Ir5Pt3 (I-4m2)

This crystal was derived from Co5Pt3 (I-4m2) by replacing Co by Ir.

How was it computed?
r2SCAN: meta-GGA DFT (VASP), gave the structure
MACE-MPA-0: machine-learned potential, relaxed for itself

Computing times, on virtual CPUs of a shared Intel Xeon server
Method | k-points | One run
r2SCAN (VASP) | 10×10×10 | not given
r2SCAN (GPAW) | 10×10×10 | 40 min on 8 CPUs
MACE-MPA-0 | n/a | under 1 s on 1 CPU
One run is the wall time to compute the 8-atom cell from scratch, at fixed geometry with those k-points, plus any analysis of its bands, orbitals and charges, which differs between methods.

The density of states is a broadened average over interpolated bands, and can be 20% or more from the value at the Fermi level itself.

Where are the atoms?
The crystal is tetragonal (I-4m2). Its primitive cell in JSON:
{"lattice_angstrom": [[-3.8807, 0.0, 0.0], [0.0, 3.8807, 0.0], [1.9404, -1.9404, -7.7907]], "species": ["Ir", "Ir", "Ir", "Ir", "Ir", "Pt", "Pt", "Pt"], "fractional": [[0.0, 0.0, 0.0], [0.7494, 0.7494, 0.4989], [0.2506, 0.2506, 0.5011], [0.3737, 0.8737, 0.7474], [0.1263, 0.6263, 0.2526], [0.5, 0.5, 0.0], [0.8722, 0.3722, 0.7444], [0.6278, 0.1278, 0.2556]]}

What does the calculation predict?
Property | r2SCAN | MACE-MPA-0
Formation energy (eV/atom) | 0.095 | 0.077
Volume per atom (Å³) | 14.67 | 14.72
Bulk modulus (GPa) | n/a | 348
Density of states at E_F (states/eV per atom) | 1.25 | n/a

It has no band gap in r2SCAN, and the states at the Fermi level are mainly Ir d and Pt d.

What is known of its stability?
At 0 K, MACE-MPA-0 finds no imaginary vibration in a supercell of 32 atoms. In r2SCAN it is unstable against its elements.